Relaxed structures: InGaSbBi

Films of InGaSbBi with (11-20) faces were cut to different thicknesses. Each has the bulk's composition, and bare surfaces. Indices refer to the conventional cell of the ordered crystal (R3m). The in-plane lattice was held at the bulk's, and all atoms relaxed.

InGaSbBi (R3m), relaxed in PBEsol (VASP):
{"group": "R3m", "cell": {"a": 4.527, "c": 22.417}, "sites": [["Bi", "3a", 0, 0, 0.8803], ["Ga", "3a", 0, 0, 0.0024], ["In", "3a", 0, 0, 0.4966], ["Sb", "3a", 0, 0, 0.3707]]}

The (11-20) surface of InGaSbBi (R3m), 4.5 Å film, relaxed in PBEsol (VASP):
8
Lattice="7.9162 0.0002 0 -2.5893 7.4016 0 0 0 15.2639" pbc="T T F"
Bi 1.057 4.706 6.022
Sb 6.479 1.132 6.363
Ga -1.087 3.591 7.297
In 1.579 7.226 7.355
In 2.874 3.525 7.909
Ga -2.382 7.292 7.967
Sb 5.184 4.832 8.901
Bi 2.352 1.005 9.242

The (11-20) surface of InGaSbBi (R3m), 6.8 Å film, relaxed in PBEsol (VASP):
12
Lattice="7.9162 0.0002 0 -2.5893 7.4016 0 0 0 17.5278" pbc="T T F"
Bi 1.285 4.485 6.1
Sb 6.738 0.991 6.364
In 1.607 7.245 6.902
Ga -1.09 3.559 7.076
Ga 7.589 0.173 8.764
Bi 2.343 1.031 8.764
In 2.397 3.967 8.764
Sb 5.179 4.828 8.764
Ga -1.09 3.559 10.452
In 1.607 7.245 10.626
Sb 6.738 0.991 11.163
Bi 1.285 4.485 11.428

The (11-20) surface of InGaSbBi (R3m), 9.1 Å film, relaxed in PBEsol (VASP):
16
Lattice="7.9162 0.0002 0 -2.5893 7.4016 0 0 0 19.7917" pbc="T T F"
Bi 1.227 4.554 5.922
Sb 6.726 0.979 6.462
Ga -1.007 3.554 7.136
In 1.635 7.176 7.083
In 2.571 3.819 8.401
Ga 7.737 0.078 8.758
Sb 5.244 4.766 8.809
Bi 2.427 0.98 8.973
Bi 1.132 4.68 10.818
Sb 6.539 1.066 10.982
Ga 6.442 3.779 11.033
In 3.865 0.119 11.39
In 2.929 3.475 12.708
Ga -2.302 7.254 12.655
Sb 5.432 4.68 13.329
Bi 2.522 0.853 13.869
